Relaxed structures: MnAlGe

In MnAlGe, one Ge atom in 8 was replaced by Li, Fe or Au. All runs used one cell of 24 atoms, in which the atoms and the lattice relaxed.

Li substituting for Ge in MnAlGe (P4/nmm), 1 in 8, spin-polarized, relaxed in PBEsol:
{"group": "I4mm", "cell": {"a": 7.635, "c": 11.819}, "sites": [["Al", "2a", 0, 0, 0.1479], ["Al", "2a", 0, 0, 0.6432], ["Al", "4b", 0, 0.5, 0.1489], ["Al", "8c", 0.2386, 0.2386, 0.3524], ["Ge", "2a", 0, 0, 0.8571], ["Ge", "4b", 0, 0.5, 0.3629], ["Ge", "8c", 0.2473, 0.2473, 0.1379], ["Li", "2a", 0, 0, 0.368], ["Mn", "8d", 0, 0.248, 0.997], ["Mn", "8d", 0, 0.2544, 0.5029]]}

Li substituting for Ge in MnAlGe (P4/nmm), 1 in 8, spin-polarized, relaxed in r2SCAN:
{"group": "I4mm", "cell": {"a": 7.681, "c": 12.028}, "sites": [["Al", "2a", 0, 0, 0.1407], ["Al", "2a", 0, 0, 0.6457], ["Al", "4b", 0, 0.5, 0.1508], ["Al", "8c", 0.2416, 0.2416, 0.352], ["Ge", "2a", 0, 0, 0.8558], ["Ge", "4b", 0, 0.5, 0.3593], ["Ge", "8c", 0.247, 0.247, 0.1419], ["Li", "2a", 0, 0, 0.364], ["Mn", "8d", 0, 0.2499, 0.9977], ["Mn", "8d", 0, 0.2546, 0.5018]]}

Fe substituting for Ge in MnAlGe (P4/nmm), 1 in 8, spin-polarized, relaxed in PBEsol:
{"group": "I4mm", "cell": {"a": 7.636, "c": 11.704}, "sites": [["Al", "2a", 0, 0, 0.1735], ["Al", "2a", 0, 0, 0.6414], ["Al", "4b", 0, 0.5, 0.1474], ["Al", "8c", 0.2309, 0.2309, 0.348], ["Fe", "2a", 0, 0, 0.3859], ["Ge", "2a", 0, 0, 0.8552], ["Ge", "4b", 0, 0.5, 0.364], ["Ge", "8c", 0.249, 0.249, 0.1345], ["Mn", "8d", 0, 0.2443, 0.997], ["Mn", "8d", 0, 0.2551, 0.5008]]}

Fe substituting for Ge in MnAlGe (P4/nmm), 1 in 8, spin-polarized, relaxed in r2SCAN (doubtful):
{"group": "I4mm", "cell": {"a": 7.709, "c": 11.99}, "sites": [["Al", "2a", 0, 0, 0.1618], ["Al", "2a", 0, 0, 0.6427], ["Al", "4b", 0, 0.5, 0.1511], ["Al", "8c", 0.2376, 0.2376, 0.3491], ["Fe", "2a", 0, 0, 0.3748], ["Ge", "2a", 0, 0, 0.8526], ["Ge", "4b", 0, 0.5, 0.3597], ["Ge", "8c", 0.2476, 0.2476, 0.1396], ["Mn", "8d", 0, 0.2436, 0.9975], ["Mn", "8d", 0, 0.2577, 0.5005]]}

Au substituting for Ge in MnAlGe (P4/nmm), 1 in 8, spin-polarized, relaxed in PBEsol:
{"group": "I4mm", "cell": {"a": 7.658, "c": 11.875}, "sites": [["Al", "2a", 0, 0, 0.1476], ["Al", "2a", 0, 0, 0.645], ["Al", "4b", 0, 0.5, 0.1506], ["Al", "8c", 0.2399, 0.2399, 0.3507], ["Au", "2a", 0, 0, 0.3551], ["Ge", "2a", 0, 0, 0.8583], ["Ge", "4b", 0, 0.5, 0.3649], ["Ge", "8c", 0.2492, 0.2492, 0.1372], ["Mn", "8d", 0, 0.2472, 0.9976], ["Mn", "8d", 0, 0.2573, 0.5053]]}

Au substituting for Ge in MnAlGe (P4/nmm), 1 in 8, spin-polarized, relaxed in r2SCAN (doubtful):
{"group": "I4mm", "cell": {"a": 7.718, "c": 12.088}, "sites": [["Al", "2a", 0, 0, 0.1501], ["Al", "2a", 0, 0, 0.6468], ["Al", "4b", 0, 0.5, 0.1528], ["Al", "8c", 0.2416, 0.2416, 0.3487], ["Au", "2a", 0, 0, 0.3572], ["Ge", "2a", 0, 0, 0.856], ["Ge", "4b", 0, 0.5, 0.3604], ["Ge", "8c", 0.2491, 0.2491, 0.1405], ["Mn", "8d", 0, 0.2476, 0.9984], ["Mn", "8d", 0, 0.261, 0.5034]]}
